Relaxed structures: PdSe2

Films of PdSe2 with (010) faces were cut to different thicknesses. Each has the bulk's composition, and bare surfaces. The in-plane lattice was held at the bulk's, and all atoms relaxed.

The (010) surface of PdSe2 (Pa-3), 6.4 Å film, relaxed in PBEsol:
12
Lattice="6.1508 0 0 0 6.1521 0 0 0 17.6071" pbc="T T F"
Se 0.771 2.31 6.488
Se 2.305 5.386 6.488
Pd 0.034 0.024 7.225
Pd 3.041 3.1 7.225
Se 3.789 0.742 7.7
Se 5.437 3.818 7.7
Se 0.714 0.742 9.907
Se 2.361 3.818 9.907
Pd 3.109 0.024 10.382
Pd 6.117 3.1 10.382
Se 3.846 2.31 11.119
Se 5.38 5.386 11.119

The (010) surface of PdSe2 (Pa-3), 9.5 Å film, relaxed in PBEsol:
18
Lattice="6.1508 0 0 0 6.1521 0 0 0 20.7839" pbc="T T F"
Se 0.749 2.193 6.539
Se 2.326 5.269 6.539
Pd 3.032 2.97 7.302
Pd 0.043 6.046 7.302
Se 3.766 0.59 7.809
Se 5.46 3.666 7.809
Se 0.71 0.703 9.739
Se 2.365 3.779 9.739
Pd 3.075 0 10.392
Pd 0 3.076 10.392
Se 3.785 2.373 11.045
Se 5.441 5.449 11.045
Se 0.691 2.486 12.975
Se 2.385 5.562 12.975
Pd 6.108 0.106 13.482
Pd 3.119 3.183 13.482
Se 3.825 0.883 14.245
Se 5.402 3.959 14.245

The (010) surface of PdSe2 (Pa-3), 12.7 Å film, relaxed in PBEsol:
24
Lattice="6.1508 0 0 0 6.1521 0 0 0 23.9606" pbc="T T F"
Se 0.759 2.242 6.565
Se 2.316 5.318 6.565
Pd 3.027 3.022 7.341
Pd 0.048 6.098 7.341
Se 3.774 0.651 7.826
Se 5.452 3.727 7.826
Se 0.69 0.776 9.767
Se 2.385 3.852 9.767
Pd 3.083 0.088 10.393
Pd 6.143 3.164 10.393
Se 3.779 2.448 11.127
Se 5.447 5.524 11.127
Se 0.703 2.448 12.834
Se 2.372 5.524 12.834
Pd 0.007 0.088 13.567
Pd 3.068 3.164 13.567
Se 3.766 0.776 14.193
Se 5.46 3.852 14.193
Se 0.699 0.651 16.135
Se 2.377 3.727 16.135
Pd 6.102 3.022 16.62
Pd 3.124 6.098 16.62
Se 3.835 2.242 17.395
Se 5.392 5.318 17.395
